Relaxed structures: Sc6As3SeS2

One point defect at a time was put into Sc6As3SeS2: Sc vacancy (next to 3 As and 3 S); Sc vacancy (next to 3 As, 2 S and 1 Se); Sc-on-As antisite (site 2 of 2). The perfect cell has 36 atoms. Its lattice was held, and the atoms relaxed.

Sc6As3SeS2 (C2/m), relaxed in r2SCAN:
{"group": "C2/m", "cell": {"a": 16.605, "b": 3.813, "c": 7.631, "beta": 103.26}, "sites": [["As", "2a", 0, 0, 0], ["As", "4i", 0.1652, 0.5, 0.3327], ["S", "4i", 0.1674, 0.5, 0.8338], ["Sc", "4i", 0.0011, 0.5, 0.7597], ["Sc", "4i", 0.1675, 0, 0.083], ["Sc", "4i", 0.1708, 0, 0.5861], ["Se", "2c", 0, 0, 0.5]]}

Sc6As3SeS2 (C2/m), relaxed in PBEsol:
{"group": "C2/m", "cell": {"a": 16.398, "b": 3.767, "c": 7.536, "beta": 103.19}, "sites": [["As", "2a", 0, 0, 0], ["As", "4i", 0.1647, 0.5, 0.3327], ["S", "4i", 0.1675, 0.5, 0.8338], ["Sc", "4i", 0.0023, 0.5, 0.7587], ["Sc", "4i", 0.1682, 0, 0.081], ["Sc", "4i", 0.1707, 0, 0.5886], ["Se", "2c", 0, 0, 0.5]]}

A neutral Sc vacancy (next to 3 As and 3 S) in Sc6As3SeS2 (C2/m), 36-atom cell, relaxed in r2SCAN:
35
Lattice="-1.7514 3.8126 7.427 -8.3025 5.7189 -0.0019 -8.3025 -5.7189 -0.0019" pbc="T T T"
As -8.316 -1.911 -0.001
As -16.592 0.002 0.015
As -8.314 1.909 -0.002
Sc -5.678 -1.956 0.619
Sc -5.673 1.949 0.628
S -3.076 1.907 1.237
S -11.377 3.81 1.237
S -11.301 0.002 1.255
Sc -8.715 -3.827 1.792
Sc -8.729 0 1.795
Sc -8.71 3.827 1.789
As -6.133 3.836 2.441
As -6.132 -0.01 2.464
As -14.445 1.903 2.461
Sc -11.903 1.885 3.048
Sc -11.892 -1.883 3.056
Sc -3.564 -0.003 3.077
Se -9.188 -1.911 3.716
Se -9.192 1.909 3.717
Se -9.189 5.722 3.722
Sc -6.492 1.916 4.329
Sc -6.491 5.718 4.3
Sc -14.817 3.804 4.391
As -12.214 0.008 4.965
As -3.904 1.905 4.961
As -12.221 3.807 4.956
Sc -9.614 3.813 5.644
Sc -9.593 -0.027 5.662
Sc -9.587 7.654 5.673
S -6.975 0.065 6.14
S -15.28 1.834 6.139
S -6.987 3.81 6.197
Sc -12.729 1.925 6.822
Sc -4.388 3.812 6.81
Sc -12.727 5.703 6.824

A neutral Sc vacancy (next to 3 As and 3 S) in Sc6As3SeS2 (C2/m), 36-atom cell, relaxed in PBEsol:
35
Lattice="-1.7252 3.7668 7.3359 -8.1988 5.6501 -0.0067 -8.1988 -5.6501 -0.0067" pbc="T T T"
As -8.213 -1.886 -0.005
As -16.342 0.002 0.02
As -8.213 1.885 -0.006
Sc -5.594 -1.926 0.595
Sc -5.59 1.916 0.607
S -11.186 0.002 1.227
S -3.037 1.883 1.221
S -11.234 3.765 1.216
Sc -8.633 -3.777 1.775
Sc -8.639 0 1.775
Sc -8.627 3.777 1.772
As -6.063 -0.011 2.431
As -14.266 1.851 2.396
As -6.057 3.818 2.382
Sc -11.733 -1.866 3.004
Sc -3.511 0 3.023
Sc -11.745 1.866 2.996
Se -9.073 -1.887 3.665
Se -9.076 1.883 3.668
Se -9.072 5.655 3.676
Sc -6.415 1.905 4.276
Sc -14.635 3.75 4.327
Sc -6.414 5.646 4.267
As -12.051 0.007 4.901
As -3.848 1.883 4.9
As -12.059 3.761 4.889
Sc -9.455 -0.025 5.579
Sc -9.471 3.768 5.564
Sc -9.453 7.56 5.59
S -6.883 0.051 6.064
S -15.088 1.83 6.07
S -6.887 3.765 6.118
Sc -12.576 1.897 6.744
Sc -4.327 3.767 6.743
Sc -12.574 5.638 6.742

A neutral Sc vacancy (next to 3 As, 2 S and 1 Se) in Sc6As3SeS2 (C2/m), 36-atom cell, relaxed in r2SCAN:
35
Lattice="-1.7514 3.8126 7.427 -8.3025 5.7189 -0.0019 -8.3025 -5.7189 -0.0019" pbc="T T T"
Sc -5.675 -1.917 0.633
Sc -5.655 1.913 0.573
Sc -13.986 0.004 0.656
S -11.368 0.001 1.226
S -3.064 1.908 1.226
S -11.364 3.809 1.229
Sc -8.706 -3.828 1.805
Sc -8.726 0.003 1.785
Sc -8.694 3.827 1.812
As -6.131 0.008 2.478
As -14.445 1.887 2.488
As -6.133 3.813 2.468
Sc -11.892 -1.882 3.082
Sc -3.534 0 3.078
Sc -11.898 1.884 3.092
Se -9.181 -1.903 3.703
Se -9.183 1.904 3.703
Se -9.168 5.718 3.703
Sc -6.491 1.957 4.341
Sc -14.799 3.769 4.334
As -12.268 -0.002 4.939
As -3.904 1.908 4.954
As -12.21 3.813 4.957
Sc -9.636 -0.001 5.626
Sc -9.577 3.826 5.617
Sc -9.574 7.608 5.618
S -6.986 0.002 6.185
S -15.296 1.982 6.244
S -6.996 3.744 6.247
Sc -12.718 1.873 6.766
Sc -4.407 3.841 6.773
Sc -12.693 5.719 6.801
As -10.069 1.909 7.417
As -1.763 3.806 7.413
As -10.053 5.723 7.42

A neutral Sc vacancy (next to 3 As, 2 S and 1 Se) in Sc6As3SeS2 (C2/m), 36-atom cell, relaxed in PBEsol:
35
Lattice="-1.7252 3.7668 7.3359 -8.1988 5.6501 -0.0067 -8.1988 -5.6501 -0.0067" pbc="T T T"
Sc -5.594 -1.904 0.618
Sc -13.799 0.006 0.617
Sc -5.573 1.898 0.565
S -11.225 -0.001 1.201
S -3.025 1.885 1.213
S -11.222 3.765 1.209
Sc -8.618 -3.778 1.779
Sc -8.631 0.001 1.765
Sc -8.607 3.779 1.787
As -6.052 0.01 2.443
As -14.274 1.836 2.473
As -6.066 3.797 2.459
Sc -11.728 -1.864 3.02
Sc -3.47 0 3.027
Sc -11.734 1.866 3.03
Se -9.065 -1.88 3.653
Se -9.067 1.88 3.652
Se -9.015 5.649 3.66
Sc -6.415 1.927 4.298
Sc -14.617 3.732 4.285
As -12.149 -0.002 4.86
As -3.845 1.884 4.893
As -12.045 3.769 4.889
Sc -9.512 -0.001 5.539
Sc -9.439 3.778 5.539
Sc -9.437 7.52 5.538
S -6.902 0.003 6.103
S -15.096 1.938 6.142
S -6.902 3.713 6.162
Sc -12.56 1.854 6.692
Sc -4.358 3.793 6.704
Sc -12.544 5.65 6.723
As -9.935 1.885 7.32
As -1.738 3.76 7.32
As -9.923 5.654 7.325

A neutral Sc-on-As antisite (site 2 of 2) in Sc6As3SeS2 (C2/m), 36-atom cell, relaxed in r2SCAN:
36
Lattice="-1.7514 3.8126 7.427 -8.3025 5.7189 -0.0019 -8.3025 -5.7189 -0.0019" pbc="T T T"
Sc -14.004 0.041 0.573
Sc -5.697 1.929 0.601
Sc -5.719 -1.9 0.668
S -11.38 0.034 1.138
S -3.098 1.834 1.17
S -11.426 3.693 1.377
Sc -8.765 -3.764 1.78
Sc -8.759 0.02 1.757
Sc -8.751 3.876 1.775
As -6.17 3.874 2.425
As -6.17 0.034 2.485
As -14.476 1.897 2.495
Sc -11.867 -1.988 2.638
Sc -3.581 0.051 3.098
Sc -11.885 1.823 3.128
Se -9.317 -1.793 3.739
Se -9.174 1.968 3.673
Se -9.167 5.764 3.716
Sc -6.485 1.988 4.31
Sc -14.832 3.826 4.343
Sc -6.432 5.715 4.411
As -3.902 2.111 4.936
As -12.233 3.821 4.935
Sc -11.696 -0.837 5.24
Sc -9.174 0.18 5.646
Sc -9.638 3.853 5.632
Sc -9.579 7.646 5.643
S -6.824 0.049 6.218
S -15.314 1.935 6.173
S -7.084 3.8 6.207
Sc -12.762 1.925 6.78
Sc -12.658 5.745 6.779
Sc -4.702 3.597 7.143
As -10.153 -1.8 7.322
As -10.105 1.92 7.385
As -10.063 5.759 7.421

A neutral Sc-on-As antisite (site 2 of 2) in Sc6As3SeS2 (C2/m), 36-atom cell, relaxed in PBEsol:
36
Lattice="-1.7252 3.7668 7.3359 -8.1988 5.6501 -0.0067 -8.1988 -5.6501 -0.0067" pbc="T T T"
As -8.197 1.922 -0.004
Sc -13.817 0.038 0.539
Sc -5.632 -1.88 0.643
Sc -5.603 1.908 0.573
S -11.242 0.037 1.128
S -3.05 1.802 1.132
S -11.286 3.636 1.368
Sc -8.668 0.022 1.742
Sc -8.677 -3.713 1.765
Sc -8.662 3.832 1.753
As -6.097 0.034 2.448
As -6.097 3.83 2.396
As -14.301 1.875 2.455
Sc -11.713 -1.985 2.59
Sc -3.526 0.049 3.044
Sc -11.729 1.815 3.059
Se -9.061 1.943 3.627
Se -9.211 -1.769 3.695
Se -9.059 5.695 3.665
Sc -6.409 1.959 4.273
Sc -14.656 3.784 4.301
Sc -6.418 5.653 4.347
As -3.837 2.086 4.87
As -12.071 3.775 4.868
Sc -11.556 -0.819 5.146
Sc -9.043 0.172 5.576
Sc -9.492 3.81 5.553
Sc -9.426 7.556 5.568
S -6.721 0.05 6.14
S -15.105 1.908 6.089
S -6.976 3.757 6.127
Sc -12.605 1.923 6.715
Sc -12.494 5.68 6.707
Sc -4.628 3.524 7.063
As -10.033 -1.774 7.224
As -9.974 1.9 7.288
